Computed properties of HfTaSSe3 (P3m1)

This crystal was built from HfVSSe3 (P3m1; itself made from HfSe2 by substitution) by replacing V by Ta.

We optimised the atoms and lattice with plane-wave PBE+D3(BJ) in GPAW, keeping the symmetry. For comparison we relaxed it with r2SCAN+rVV10 (VASP) and rev-vdW-DF2 (VASP).

Computing times, on virtual CPUs of a shared server
Method | k-points | One run
PBE+D3(BJ) (GPAW) | 11×11×2 | 2.5 min on 8 CPUs
rev-vdW-DF2 (VASP) | 11×11×2 | not given
r2SCAN+rVV10 (VASP) | 11×11×2 | not given
HSE06 (VASP) | 6×6×1 | not given
One run is the wall time to compute the 12-atom cell from scratch, at fixed geometry with those k-points, plus any analysis of its bands, orbitals and charges, which differs between methods.

The density of states is a broadened average over interpolated bands, and can be 20% or more from the value at the Fermi level itself. The formation energy's elemental references include the S8 molecule.

The crystal is trigonal (P3m1). Its primitive cell in extended XYZ format, in Å:
12
Lattice="3.0755 0 -1.7757 -3.0755 0 -1.7757 0 24.0714 0" pbc="T T T"
S 1.025 16.601 -1.776
S -1.025 19.576 -1.776
Ta 0 24 0
Ta 0 5.994 0
Se 1.025 4.372 -1.776
Se -1.025 1.55 -1.776
Se 1.025 10.434 -1.776
Se -1.025 7.613 -1.776
Se -1.025 13.758 -1.776
Se 1.025 22.381 -1.776
Hf 0 12.101 0
Hf 0 18.085 0

Property | PBE+D3(BJ) | r2SCAN+rVV10 | rev-vdW-DF2
Formation energy (eV/atom) | −1.137 | −1.293 | n/a
Volume per atom (Å³) | 21.91 | 22.99 | 22.56
Density of states within 0.4 eV of E_F (states/eV per atom) | 0.34 | 0.32 | 0.34

It has no band gap in PBE+D3(BJ).